Computed properties of VNbS4 (Pmma)

VNbS4 was derived from VNbO4 (Pmc21; itself made from VO2 by substitution) by replacing O by S.

Our DFT code relaxed the cell in PBE, with our DFT code's soft PAW datasets, plane waves to 420 eV, Gaussian smearing of 0.1 eV. A copy was also relaxed with r2SCAN (our DFT code).

Computing times, on virtual CPUs of a shared Intel Xeon (Granite Rapids) server
Method | k-points | One run
PBE (our DFT code) | 4×7×3 | 74 s on 1 CPU
r2SCAN (our DFT code) | 4×7×3 | 56 s on 1 CPU
HSE06 (our DFT code) | 2×4×2 | 5 min on 2 CPUs
One run is the wall time to compute the 12-atom cell from scratch, at fixed geometry with those k-points, plus any analysis of its bands, orbitals and charges, which differs between methods.

The cell's proportions changed by 30% as it relaxed. A machine-learned potential finds that this structure, once disturbed, distorts and gains at least 52 meV per atom. The density of states is a broadened average over interpolated bands, and can be 20% or more from the value at the Fermi level itself. The formation energy's elemental references include the S8 molecule.

Property | Method and value
Formation energy (eV/atom) | PBE gives −0.686, r2SCAN gives −0.809
Volume per atom (Å³) | PBE gives 27.90, r2SCAN gives 27.38
Bulk modulus (GPa) | PBE gives 32
Density of states within 0.4 eV of E_F (states/eV per atom) | PBE gives 0.57, r2SCAN gives 0.53
Shear modulus (GPa) | PBE gives 17

It has no band gap in PBE, and the states at the Fermi level are mainly V d and Nb d. Local-orbital vdW-DF-cx in the program SIESTA has no result, as its cell changes shape by over a third as it relaxes.

The crystal is orthorhombic (Pmma). Its primitive cell in extended XYZ format, in Å:
12
Lattice="0 7.9014 0 4.8655 0 0 0 0 -8.7075" pbc="T T T"
S 0 0 -5.165
S 2.433 1.975 -4.354
S 0 5.926 0
S 2.433 0 -7.563
S 0 3.951 -3.542
S 2.433 5.926 -4.354
S 0 1.975 0
S 2.433 3.951 -1.144
V 2.433 0 -5.327
V 2.433 3.951 -3.38
Nb 0 0 -7.492
Nb 0 3.951 -1.215